Relaxed structures: Ti2RuSi2

In Ti2RuSi2, a fraction x of the Ti atoms was replaced by V. Every composition used one cell of 10 atoms with 4 of these sites, and the atoms and the lattice relaxed.

Ti2RuSi2 (P4/mbm), relaxed in SG4 (VASP):
{"group": "P4/mbm", "cell": {"a": 6.148, "c": 3.78}, "sites": [["Ru", "2b", 0, 0, 0.5], ["Si", "4h", 0.1365, 0.3635, 0.5], ["Ti", "4g", 0.1682, 0.6682, 0]]}

Ti3VRu2Si4 (Amm2), spin-polarized, relaxed in PBEsol (GPAW):
{"group": "Amm2", "cell": {"a": 3.753, "b": 8.745, "c": 8.578}, "sites": [["Ru", "4e", 0.5, 0.246, 0.254], ["Si", "2b", 0.5, 0, 0.1342], ["Si", "2b", 0.5, 0, 0.8542], ["Si", "4e", 0.5, 0.1352, 0.5079], ["Ti", "2a", 0, 0, 0.3361], ["Ti", "4d", 0, 0.1681, 0.9946], ["V", "2a", 0, 0, 0.6625]]}

TiVRuSi2 (Pmc21), relaxed in PBEsol (GPAW):
{"group": "Pmc2_1", "cell": {"a": 3.691, "b": 6.12, "c": 6.101}, "sites": [["Ru", "2b", 0.5, 0.2565, 0.493], ["Si", "2b", 0.5, 0.0996, 0.1365], ["Si", "2b", 0.5, 0.3774, 0.8604], ["Ti", "2a", 0, 0.4085, 0.1692], ["V", "2a", 0, 0.0861, 0.8409]]}

TiVRuSi2 (Pmc21), relaxed in SG4 (VASP):
{"group": "Pmc2_1", "cell": {"a": 3.685, "b": 6.11, "c": 6.093}, "sites": [["Ru", "2b", 0.5, 0.2561, 0.4934], ["Si", "2b", 0.5, 0.1001, 0.1365], ["Si", "2b", 0.5, 0.3775, 0.8606], ["Ti", "2a", 0, 0.4091, 0.1688], ["V", "2a", 0, 0.086, 0.8406]]}

TiV3Ru2Si4 (Amm2), relaxed in PBEsol (GPAW):
{"group": "Amm2", "cell": {"a": 3.595, "b": 8.585, "c": 8.724}, "sites": [["Ru", "4e", 0.5, 0.2473, 0.2475], ["Si", "2b", 0.5, 0, 0.369], ["Si", "2b", 0.5, 0, 0.64], ["Si", "4e", 0.5, 0.1404, 0.9946], ["Ti", "2a", 0, 0, 0.1658], ["V", "2a", 0, 0, 0.8358], ["V", "4d", 0, 0.1601, 0.5026]]}

V2RuSi2 (P4/mbm), unstable to distortion according to a learned potential, relaxed in PBEsol (GPAW):
{"group": "P4/mbm", "cell": {"a": 6.297, "c": 3.247}, "sites": [["Ru", "2b", 0, 0, 0.5], ["Si", "4h", 0.1324, 0.3676, 0.5], ["V", "4g", 0.1661, 0.6661, 0]]}

V2RuSi2 (P4/mbm), unstable to distortion according to a learned potential, relaxed in SG4 (VASP):
{"group": "P4/mbm", "cell": {"a": 6.291, "c": 3.231}, "sites": [["Ru", "2b", 0, 0, 0.5], ["Si", "4h", 0.1321, 0.3679, 0.5], ["V", "4g", 0.1663, 0.6663, 0]]}
